Hf2Si6C7Ge (R3m)

Hf2Si6C7Ge was derived from Sn2Si6C7Ge (R3m; itself made from SiC by substitution) by replacing Sn by Hf.

Method
VASP relaxed the cell in r2SCAN, with PBE PAW potentials (C, Si, Ge_d, Hf_pv), a 520 eV cutoff, Gaussian smearing of 0.1 eV. A copy was also relaxed with PBEsol (VASP) and the machine-learned potential PET-OMAD-S.

Computing times, on virtual CPUs of a shared Intel Xeon server
Method | k-points | One run
r2SCAN (VASP) | 12×12×12 | 7.6 min on 16 CPUs
PBEsol (VASP) | 12×12×12 | 5.7 min on 12 CPUs
PET-OMAD-S | n/a | under 1 s on 1 CPU
One run is the wall time to compute the 16-atom cell from scratch, at fixed geometry with those k-points, plus any analysis of its bands, orbitals and charges, which differs between methods.

A machine-learned potential finds that this structure, once disturbed, distorts and gains at least 112 meV per atom. The formation energy's elemental references include diamond-cubic C. The density of states is a broadened average over interpolated bands, and can be 20% or more from the value at the Fermi level itself.

Properties
Method | Formation energy (eV/atom) | Volume per atom (Å³) | Density of states within 0.4 eV of E_F (states/eV per atom)
r2SCAN | −0.084 | 12.72 | 0.16
PBEsol | −0.005 | 12.62 | 0.18
PET-OMAD-S | −0.004 | 12.69 | n/a

It has no band gap in r2SCAN, and the states at the Fermi level are mainly Hf d and Hf p.

Stability
At 0 K, PET-OMAD-S finds a vibration that is very soft or unstable.

Structure
The crystal is trigonal (R3m). Its primitive cell in POSCAR format:
Hf2Si6C7Ge
1.0
1.6244 2.8135 0
-1.6244 2.8135 0
0 -1.8756 22.2633
C Si Ge Hf
7 6 1 2
Direct
0.9725 0.9725 0.9176
0.4742 0.4742 0.4226
0.0942 0.0942 0.2827
0.7137 0.7137 0.141
0.8446 0.8446 0.534
0.3433 0.3433 0.0298
0.5487 0.5487 0.646
0.8726 0.8726 0.6178
0.3726 0.3726 0.1178
0.5767 0.5767 0.73
0.0018 0.0018 0.0053
0.5017 0.5017 0.505
0.2979 0.2979 0.8938
0.2621 0.2621 0.7863
0.7478 0.7478 0.2433
0.1267 0.1267 0.38